CdZn5S4TeSe (Cm)

This crystal was derived from CdZn5S4Te2 (Cm; itself made from ZnS by substitution) by replacing 50% of the Te by Se in an ordered pattern.

Method
PBEsol: plane-wave DFT (Quantum ESPRESSO), gave the structure
PBE0@PBE: hybrid DFT (GPAW), at the PBEsol geometry
MACE-MPA-0+D3(BJ): machine-learned potential, relaxed for itself

Computing times, on virtual CPUs of a shared server
Method | k-points | One run
PBEsol (Quantum ESPRESSO) | 6×6×6 | not given
GLLB-SC (GPAW) | 6×6×6 | 8.3 min on 6 CPUs
PBE0@PBE (GPAW) | 4×4×4 | 39 min on 8 CPUs
MACE-MPA-0+D3(BJ) | n/a | under 1 s on 1 CPU
One run is the wall time to compute the 12-atom cell from scratch, at fixed geometry with those k-points, plus any analysis of its bands, orbitals and charges, which differs between methods.

Spin-orbit coupling is left out of the properties listed below, though the crystal holds Te. The formation energy's elemental references include the S8 molecule.

Properties
Property | Method and value
Band gap (eV) | PBEsol gives 0.92, PBE0@PBE gives 2.61
Formation energy (eV/atom) | PBEsol gives −0.669, MACE-MPA-0+D3(BJ) gives −0.707
Volume per atom (Å³) | PBEsol gives 21.85, MACE-MPA-0+D3(BJ) gives 22.13
Bulk modulus (GPa) | MACE-MPA-0+D3(BJ) gives 66
Harmonic-mean electron mass (m_e) | PBEsol gives 0.125

In PBEsol the gap is direct; the valence edge is mainly Te p; the conduction edge is mainly Zn s and S s.

Stability
At 0 K, MACE-MPA-0+D3(BJ) finds no imaginary vibration in a supercell of 48 atoms.

Structure
The crystal is monoclinic (Cm). Its primitive cell in extended XYZ format, in Å:
12
Lattice="0 -3.9431 0 -6.5757 1.9716 -0.0176 -1.8205 1.9716 -10.1179" pbc="T T T"
S -6.77 1.972 -4.7
S -2.921 -1.972 -2.843
S -4.224 1.972 -9.658
S -7.149 0 -7.99
Zn -1.904 -1.972 -9.888
Zn -4.878 0 -8.551
Zn -7.701 1.972 -6.829
Zn -0.713 -1.972 -3.521
Zn -3.364 0 -1.652
Cd -4.265 1.972 -4.972
Se -3.546 0 -6.51
Te -5.95 0 -1.293

Cd has 2 S at 2.52 and 2 Se at 2.60 Å.